Relaxed structures: Ta2VCN2

Films of Ta2VCN2 with (010) faces were cut to different thicknesses. Each has the bulk's composition, and bare surfaces. Indices refer to the conventional cell of the ordered crystal (Amm2). On the hexagonal axes of the simpler crystal in which C and N aren't told apart, (010) is of the type {10-10}. The in-plane lattice was held at the bulk's, and all atoms relaxed.

Ta2VCN2 (Amm2), relaxed in PBE (VASP):
{"group": "Amm2", "cell": {"a": 2.905, "b": 9.049, "c": 5.122}, "sites": [["C", "2a", 0, 0, 0.6267], ["N", "4d", 0, 0.188, 0.1847], ["Ta", "4e", 0.5, 0.1658, 0.4986], ["V", "2a", 0, 0, 0.0067]]}

The (010) surface of Ta2VCN2 (Amm2), 4.5 Å film, relaxed in PBE (VASP):
6
Lattice="2.9051 0 0 0 5.1218 0 0 0 16.4025" pbc="T T F"
N 0 1.561 6.554
Ta 1.453 0.178 6.877
V 0 2.411 8.201
C 0 4.355 8.201
Ta 1.453 0.178 9.526
N 0 1.561 9.848

The (010) surface of Ta2VCN2 (Amm2), 9.0 Å film, relaxed in PBE (VASP):
12
Lattice="2.9051 0 0 0 5.1218 0 0 0 20.927" pbc="T T F"
N 0 1.638 6.579
Ta 1.453 0.262 6.822
C 0 4.438 8.124
V 0 2.473 8.25
Ta 1.453 5.04 9.691
N 0 1.515 9.937
N 0 4.076 10.99
Ta 1.453 2.479 11.236
V 0 5.034 12.676
C 0 1.877 12.803
Ta 1.453 2.823 14.104
N 0 4.199 14.348

The (010) surface of Ta2VCN2 (Amm2), 13.6 Å film, relaxed in PBE (VASP):
18
Lattice="2.9051 0 0 0 5.1218 0 0 0 25.4514" pbc="T T F"
N 0 1.644 6.565
Ta 1.453 0.283 6.829
C 0 4.465 8.136
V 0 2.499 8.239
Ta 1.453 5.073 9.696
N 0 1.555 9.922
N 0 4.122 11.017
Ta 1.453 2.518 11.222
C 0 1.861 12.726
V 0 5.039 12.726
Ta 1.453 2.518 14.229
N 0 4.122 14.434
N 0 1.555 15.53
Ta 1.453 5.073 15.755
V 0 2.499 17.213
C 0 4.465 17.316
Ta 1.453 0.283 18.622
N 0 1.644 18.887

The (010) surface of Ta2VCN2 (Amm2), 18.1 Å film, relaxed in PBE (VASP):
24
Lattice="2.9051 0 0 0 5.1218 0 0 0 29.9759" pbc="T T F"
N 0 1.659 6.568
Ta 1.453 0.296 6.827
C 0 4.476 8.134
V 0 2.51 8.242
Ta 1.453 5.085 9.695
N 0 1.566 9.924
N 0 4.132 11.015
Ta 1.453 2.529 11.226
C 0 1.876 12.731
V 0 5.053 12.722
Ta 1.453 2.53 14.233
N 0 4.139 14.423
N 0 1.578 15.553
Ta 1.453 5.091 15.743
C 0 4.437 17.245
V 0 2.492 17.254
Ta 1.453 5.09 18.75
N 0 1.571 18.961
N 0 4.127 20.051
Ta 1.453 2.524 20.281
V 0 5.071 21.734
C 0 1.915 21.842
Ta 1.453 2.857 23.149
N 0 4.22 23.408
